Be4ZnS5 (R3m)

Be4ZnS5 was built from Cd4ZnS5 (R3m) by replacing Cd by Be.

Structure relaxed by r2SCAN in our DFT code. Also run on that structure: the hybrid HSE06 (our DFT code). Relaxed separately: PBEsol (our DFT code) and the machine-learned potential SevenNet-l3i5+D3(BJ).

Computing times, on virtual CPUs of a shared AMD EPYC server
Method | k-points | One run
r2SCAN (our DFT code) | 9×9×9 | 2.1 min on 1 CPU
PBEsol (our DFT code) | 9×9×9 | 77 s on 1 CPU
TM (VASP) | 9×9×9 | not given
HSE06 (our DFT code) | 5×5×5 | 76 s on 2 CPUs
SevenNet-l3i5+D3(BJ) | n/a | under 1 s on 1 CPU
One run is the wall time to compute the 10-atom cell from scratch, at fixed geometry with those k-points, plus any analysis of its bands, orbitals and charges, which differs between methods.

The formation energy's elemental references include the S8 molecule.

Trigonal, R3m (No. 160, hexagonal axes), with a = 3.516 Å, c = 43.262 Å
S 3a (0, 0, 0.9536), 3a (0, 0, 0.7492), 3a (0, 0, 0.5561), 3a (0, 0, 0.3514), 3a (0, 0, 0.1469)
Zn 3a (0, 0, 0.2003)
Be 3a (0, 0, 0.0022), 3a (0, 0, 0.7978), 3a (0, 0, 0.6045), 3a (0, 0, 0.4000)

Be has 4 S at 2.09 to 2.14 Å; Zn has 4 S at 2.25 to 2.31 Å.

Band gap (eV): r2SCAN gives 2.93, HSE06 gives 3.50, PBEsol gives 2.27
Formation energy (eV/atom): r2SCAN gives −1.159, PBEsol gives −1.024, SevenNet-l3i5+D3(BJ) gives −1.071
Volume per atom (Å³): r2SCAN gives 15.44, PBEsol gives 15.14, SevenNet-l3i5+D3(BJ) gives 15.01
Mean static permittivity: r2SCAN gives 7.5, PBEsol gives 7.7
Bulk modulus (GPa): SevenNet-l3i5+D3(BJ) gives 91
Harmonic-mean electron mass (m_e): r2SCAN gives 0.381, PBEsol gives 0.377
Harmonic-mean hole mass (m_e): r2SCAN gives 0.62, PBEsol gives 0.59
Long-wavelength refractive index: r2SCAN gives 2.25, PBEsol gives 2.35
Highest TO phonon at Γ (cm⁻¹): r2SCAN gives 652, PBEsol gives 647, SevenNet-l3i5+D3(BJ) gives 635

In r2SCAN the gap is indirect; the valence edge is mainly S p.

At 0 K, r2SCAN finds no imaginary vibration at the zone centre.